Relaxed structures: Ga5Al2As3Sb4

In Ga5Al2As3Sb4, one Ga atom in 10 (next to 3 As and 1 Sb) was replaced by Si, In or Sn. All runs used one cell of 28 atoms, in which the atoms and the lattice relaxed.

Ga5Al2As3Sb4 (Imm2), relaxed in r2SCAN:
{"group": "Imm2", "cell": {"a": 4.211, "b": 29.515, "c": 5.92}, "sites": [["Al", "4d", 0, 0.3652, 0.0147], ["As", "2a", 0, 0, 0.2462], ["As", "4d", 0, 0.4344, 0.2484], ["Ga", "2b", 0, 0.5, 0.9845], ["Ga", "4d", 0, 0.0653, 0.9835], ["Ga", "4d", 0, 0.2135, 0.0121], ["Sb", "4d", 0, 0.1376, 0.2485], ["Sb", "4d", 0, 0.2885, 0.2525]]}

Ga5Al2As3Sb4 (Imm2), relaxed in PBEsol:
{"group": "Imm2", "cell": {"a": 4.198, "b": 29.451, "c": 5.909}, "sites": [["Al", "4d", 0, 0.3654, 0.0152], ["As", "2a", 0, 0, 0.2465], ["As", "4d", 0, 0.4347, 0.249], ["Ga", "2b", 0, 0.5, 0.9834], ["Ga", "4d", 0, 0.0651, 0.9827], ["Ga", "4d", 0, 0.2135, 0.0132], ["Sb", "4d", 0, 0.1375, 0.2477], ["Sb", "4d", 0, 0.2885, 0.2522]]}

Ga5Al2As3Sb4 (Imm2), relaxed in PBEsol0:
{"group": "Imm2", "cell": {"a": 4.167, "b": 29.264, "c": 5.871}, "sites": [["Al", "4d", 0, 0.3651, 0.0151], ["As", "2a", 0, 0, 0.2461], ["As", "4d", 0, 0.4345, 0.2485], ["Ga", "2b", 0, 0.5, 0.984], ["Ga", "4d", 0, 0.0653, 0.9834], ["Ga", "4d", 0, 0.2135, 0.0129], ["Sb", "4d", 0, 0.1376, 0.2474], ["Sb", "4d", 0, 0.2884, 0.2527]]}

Ga5Al2As3Sb4 (Imm2), relaxed in HSE06:
{"group": "Imm2", "cell": {"a": 4.211, "b": 29.547, "c": 5.932}, "sites": [["Al", "4d", 0, 0.3651, 0.0147], ["As", "2a", 0, 0, 0.2455], ["As", "4d", 0, 0.4342, 0.2479], ["Ga", "2b", 0, 0.5, 0.9845], ["Ga", "4d", 0, 0.0655, 0.9837], ["Ga", "4d", 0, 0.2135, 0.0124], ["Sb", "4d", 0, 0.1377, 0.2489], ["Sb", "4d", 0, 0.2885, 0.2523]]}

Si substituting for Ga (next to 3 As and 1 Sb) in Ga5Al2As3Sb4 (Imm2), 1 in 10, relaxed in r2SCAN:
28
Lattice="-4.2703 0.0051 -5.8823 -4.2617 -0.005 5.8763 -2.1355 14.7072 -2.9538" pbc="T T T"
Ga -4.268 6.286 -5.826
Al -4.298 10.769 -5.788
As -4.267 0.004 -4.429
Sb -4.265 4.055 -4.419
Sb -4.252 8.499 -4.401
As -8.505 12.781 -4.356
As -4.299 12.781 -4.349
Si -6.404 12.796 -3.09
Al -6.405 3.978 -2.881
Al -2.132 3.954 -2.872
Ga -2.134 8.422 -2.87
Ga -6.404 8.475 -2.907
As -6.414 1.93 -1.501
As -2.12 1.916 -1.491
Sb -2.129 6.213 -1.454
Sb -6.402 6.256 -1.473
Sb -6.401 10.733 -1.47
Sb -2.132 10.658 -1.474
As -6.402 14.644 -1.532
Ga -4.269 1.889 -0.152
Ga -8.531 1.921 -0.118
Ga -8.567 14.678 -0.116
Ga -4.234 14.684 -0.115
Ga -4.27 6.259 0.046
Al -4.241 10.758 0.089
Sb -4.267 4.015 1.449
Sb -4.28 8.48 1.471
Ga -6.397 12.781 2.827

Si substituting for Ga (next to 3 As and 1 Sb) in Ga5Al2As3Sb4 (Imm2), 1 in 10, relaxed in PBEsol:
28
Lattice="-4.26 0.0046 -5.8635 -4.2469 -0.0045 5.854 -2.1305 14.672 -2.9432" pbc="T T T"
Ga -4.259 6.272 -5.807
Al -4.291 10.749 -5.767
As -4.257 0.006 -4.411
Sb -4.253 4.044 -4.409
Sb -4.24 8.48 -4.39
As -8.482 12.76 -4.337
As -4.287 12.759 -4.33
Si -6.385 12.766 -3.077
Al -2.128 3.94 -2.862
Al -6.388 3.967 -2.872
Ga -2.129 8.399 -2.862
Ga -6.387 8.458 -2.899
As -6.396 1.919 -1.494
As -2.113 1.902 -1.483
Sb -6.384 6.243 -1.473
Sb -2.123 6.196 -1.452
Sb -2.127 10.631 -1.475
Sb -6.382 10.71 -1.466
As -6.381 14.608 -1.517
Ga -4.257 1.878 -0.154
Ga -8.507 1.915 -0.123
Ga -8.541 14.641 -0.125
Ga -4.224 14.648 -0.12
Ga -4.258 6.243 0.044
Al -4.227 10.739 0.091
Sb -4.253 4.002 1.437
Sb -4.267 8.461 1.462
Ga -6.379 12.753 2.819

Si substituting for Ga (next to 3 As and 1 Sb) in Ga5Al2As3Sb4 (Imm2), 1 in 10, relaxed in HSE06:
28
Lattice="-4.2572 0.0055 -5.9009 -4.2504 -0.0058 5.896 -2.1283 14.7392 -2.9646" pbc="T T T"
Ga -4.255 6.301 -5.843
Al -4.285 10.787 -5.805
As -4.256 0.008 -4.447
Sb -4.254 4.068 -4.434
Sb -4.242 8.519 -4.419
As -8.472 12.808 -4.379
As -4.294 12.807 -4.375
Si -6.383 12.816 -3.088
Al -6.387 3.991 -2.885
Al -2.125 3.969 -2.883
Ga -2.128 8.437 -2.88
Ga -6.385 8.489 -2.907
As -6.393 1.939 -1.51
As -2.115 1.925 -1.504
Sb -2.125 6.224 -1.464
Sb -6.382 6.264 -1.478
Sb -2.127 10.674 -1.479
Sb -6.38 10.755 -1.475
As -6.38 14.672 -1.546
Ga -8.508 1.932 -0.114
Ga -4.255 1.897 -0.147
Ga -8.541 14.711 -0.123
Ga -4.222 14.718 -0.118
Ga -4.256 6.275 0.053
Al -4.228 10.778 0.096
Sb -4.253 4.028 1.453
Sb -4.265 8.502 1.474
Ga -6.379 12.801 2.849

In substituting for Ga (next to 3 As and 1 Sb) in Ga5Al2As3Sb4 (Imm2), 1 in 10, relaxed in r2SCAN:
28
Lattice="-4.234 -0.0011 -5.9514 -4.2341 0.0011 5.9515 -2.1169 14.8171 -2.9729" pbc="T T T"
Ga -4.235 6.317 -5.876
Al -4.23 10.787 -5.871
As -8.565 12.871 -4.556
As -4.137 12.873 -4.558
As -4.235 0.004 -4.49
Sb -4.235 4.077 -4.461
Sb -4.239 8.528 -4.435
In -6.351 12.863 -3.086
Al -6.35 3.977 -2.884
Al -2.118 4.01 -2.883
Ga -6.35 8.405 -2.909
Ga -2.118 8.495 -2.899
As -6.344 1.95 -1.479
As -2.123 1.969 -1.483
Sb -6.349 6.225 -1.452
Sb -2.119 6.28 -1.462
Sb -6.351 10.591 -1.456
Sb -2.118 10.749 -1.498
Ga -8.469 1.943 -0.091
Ga -4.233 1.997 -0.089
Ga -4.233 6.343 0.078
Al -4.238 10.792 0.08
As -4.233 0.122 1.511
Sb -4.232 4.116 1.497
Sb -4.229 8.543 1.521
Ga -6.345 0.048 2.882
Ga -2.123 0.039 2.882
Ga -6.351 12.89 2.867

In substituting for Ga (next to 3 As and 1 Sb) in Ga5Al2As3Sb4 (Imm2), 1 in 10, relaxed in PBEsol:
28
Lattice="-4.2203 -0.0009 -5.9402 -4.2203 0.0008 5.9402 -2.11 14.7842 -2.968" pbc="T T T"
Ga -4.222 6.303 -5.859
Al -4.218 10.767 -5.856
As -4.221 0.006 -4.48
Sb -4.221 4.065 -4.458
As -8.536 12.85 -4.544
As -4.125 12.852 -4.546
Sb -4.224 8.511 -4.429
In -6.33 12.836 -3.081
Al -6.329 3.962 -2.877
Al -2.111 3.997 -2.875
Ga -6.329 8.383 -2.898
Ga -2.111 8.478 -2.887
As -6.324 1.938 -1.473
As -2.117 1.958 -1.478
Sb -6.328 6.206 -1.451
Sb -2.112 6.265 -1.462
Sb -6.33 10.568 -1.457
Sb -2.11 10.728 -1.501
Ga -8.441 1.935 -0.097
Ga -4.219 1.99 -0.096
Ga -4.219 6.33 0.083
Al -4.222 10.773 0.084
As -4.22 0.122 1.509
Sb -4.219 4.105 1.489
Sb -4.216 8.526 1.516
Ga -6.327 0.049 2.869
Ga -2.113 0.039 2.869
Ga -6.331 12.867 2.86

In substituting for Ga (next to 3 As and 1 Sb) in Ga5Al2As3Sb4 (Imm2), 1 in 10, relaxed in PBEsol0:
28
Lattice="-4.1886 -0.001 -5.901 -4.1885 0.001 5.9009 -2.0944 14.6879 -2.948" pbc="T T T"
Ga -4.19 6.263 -5.822
Al -4.186 10.69 -5.818
As -4.189 0.005 -4.451
As -8.47 12.763 -4.514
As -4.096 12.765 -4.516
Sb -4.19 4.04 -4.431
Sb -4.193 8.452 -4.397
In -6.283 12.75 -3.059
Al -6.282 3.945 -2.858
Al -2.095 3.978 -2.857
Ga -6.282 8.331 -2.88
Ga -2.095 8.421 -2.87
As -6.277 1.928 -1.466
As -2.1 1.948 -1.47
Sb -6.282 10.503 -1.452
Sb -2.095 10.656 -1.492
Sb -6.281 6.172 -1.44
Sb -2.096 6.227 -1.45
Ga -8.378 1.926 -0.092
Ga -4.188 1.979 -0.091
Ga -4.188 6.289 0.081
Al -4.192 10.696 0.082
As -4.188 0.117 1.495
Sb -4.187 4.079 1.476
Sb -4.184 8.467 1.508
Ga -6.283 12.778 2.845
Ga -6.279 0.047 2.854
Ga -2.099 0.038 2.854

In substituting for Ga (next to 3 As and 1 Sb) in Ga5Al2As3Sb4 (Imm2), 1 in 10, relaxed in HSE06:
28
Lattice="-4.2329 -0.0011 -5.9627 -4.2328 0.001 5.9626 -2.1163 14.8314 -2.9788" pbc="T T T"
Ga -4.234 6.324 -5.885
Al -4.229 10.792 -5.881
As -8.559 12.878 -4.564
As -4.14 12.88 -4.566
As -4.233 0.004 -4.502
Sb -4.234 4.084 -4.467
Sb -4.237 8.539 -4.445
In -6.349 12.869 -3.091
Al -6.348 3.988 -2.889
Al -2.117 4.019 -2.889
Ga -6.349 8.416 -2.912
Ga -2.117 8.503 -2.903
As -6.343 1.958 -1.485
As -2.122 1.976 -1.489
Sb -6.347 6.231 -1.457
Sb -2.118 6.283 -1.467
Sb -6.349 10.605 -1.458
Sb -2.117 10.755 -1.498
Ga -8.466 1.951 -0.09
Ga -4.232 2.003 -0.089
Ga -4.232 6.349 0.079
Al -4.237 10.798 0.081
As -4.232 0.117 1.507
Sb -4.231 4.121 1.501
Sb -4.228 8.553 1.522
Ga -6.343 0.046 2.887
Ga -2.122 0.038 2.887
Ga -6.35 12.896 2.875

Sn substituting for Ga (next to 3 As and 1 Sb) in Ga5Al2As3Sb4 (Imm2), 1 in 10, relaxed in r2SCAN:
28
Lattice="-4.289 -0.001 -5.9553 -4.2856 0.0011 5.9529 -2.1449 14.7845 -2.9751" pbc="T T T"
Ga -4.284 6.299 -5.886
Al -4.28 10.76 -5.864
As -4.289 0.018 -4.474
Sb -4.285 4.072 -4.452
As -8.756 12.843 -4.547
As -4.11 12.844 -4.547
Sb -4.273 8.507 -4.43
Sn -6.432 12.844 -3.165
Al -6.433 3.976 -2.902
Al -2.144 3.999 -2.891
Ga -6.432 8.391 -2.949
Ga -2.146 8.466 -2.883
As -6.436 1.951 -1.488
As -2.138 1.963 -1.486
Sb -6.43 6.225 -1.457
Sb -6.431 10.574 -1.45
Sb -2.144 10.713 -1.458
Sb -2.144 6.257 -1.442
Ga -8.574 1.948 -0.105
Ga -4.288 1.999 -0.137
Ga -4.293 6.314 0.067
Al -4.298 10.763 0.089
As -4.286 0.12 1.499
Sb -4.289 4.094 1.504
Sb -4.302 8.515 1.526
Ga -2.148 0.047 2.869
Ga -6.426 0.054 2.87
Ga -6.432 12.86 2.927

Sn substituting for Ga (next to 3 As and 1 Sb) in Ga5Al2As3Sb4 (Imm2), 1 in 10, relaxed in PBEsol:
28
Lattice="-4.2577 0.0017 -5.944 -4.2544 -0.0019 5.9416 -2.1286 14.8003 -2.9765" pbc="T T T"
Ga -4.254 6.313 -5.876
Al -4.261 10.778 -5.851
As -8.674 12.869 -4.553
As -4.096 12.875 -4.551
As -4.257 0.025 -4.472
Sb -4.256 4.08 -4.456
Sb -4.244 8.521 -4.431
Sn -6.386 12.843 -3.132
Al -6.386 3.976 -2.896
Al -2.128 4.003 -2.888
Ga -6.385 8.387 -2.941
Ga -2.129 8.47 -2.886
As -6.39 1.952 -1.482
As -2.122 1.967 -1.481
Sb -6.384 6.223 -1.461
Sb -2.127 6.262 -1.454
Sb -2.128 10.721 -1.481
Sb -6.384 10.563 -1.441
Ga -8.512 1.953 -0.102
Ga -4.257 1.998 -0.133
Ga -4.26 6.321 0.063
Al -4.253 10.774 0.09
As -4.255 0.128 1.502
Sb -4.256 4.094 1.485
Sb -4.267 8.523 1.512
Ga -6.386 0.061 2.871
Ga -2.125 0.052 2.871
Ga -6.384 12.873 2.913

Sn substituting for Ga (next to 3 As and 1 Sb) in Ga5Al2As3Sb4 (Imm2), 1 in 10, relaxed in HSE06:
28
Lattice="-4.2685 0.0004 -5.9645 -4.2766 -0.0005 5.9704 -2.1342 14.836 -2.9833" pbc="T T T"
Ga -4.264 6.326 -5.894
Al -4.262 10.795 -5.873
As -8.706 12.884 -4.558
As -4.104 12.888 -4.563
As -4.27 0.02 -4.488
Sb -4.269 4.093 -4.461
Sb -4.258 8.543 -4.443
Sn -6.404 12.878 -3.151
Al -6.407 3.994 -2.901
Al -2.134 4.019 -2.896
Ga -6.406 8.416 -2.942
Ga -2.134 8.494 -2.89
As -6.411 1.963 -1.49
As -2.132 1.978 -1.493
Sb -6.41 6.239 -1.459
Sb -2.137 6.276 -1.454
Sb -2.136 10.745 -1.467
Sb -6.409 10.606 -1.448
Ga -8.543 1.961 -0.091
Ga -4.272 2.01 -0.122
Ga -4.277 6.338 0.072
Al -4.278 10.795 0.094
As -4.274 0.116 1.501
Sb -4.277 4.112 1.507
Sb -4.287 8.547 1.526
Ga -2.139 0.046 2.882
Ga -6.408 0.055 2.887
Ga -6.409 12.896 2.937
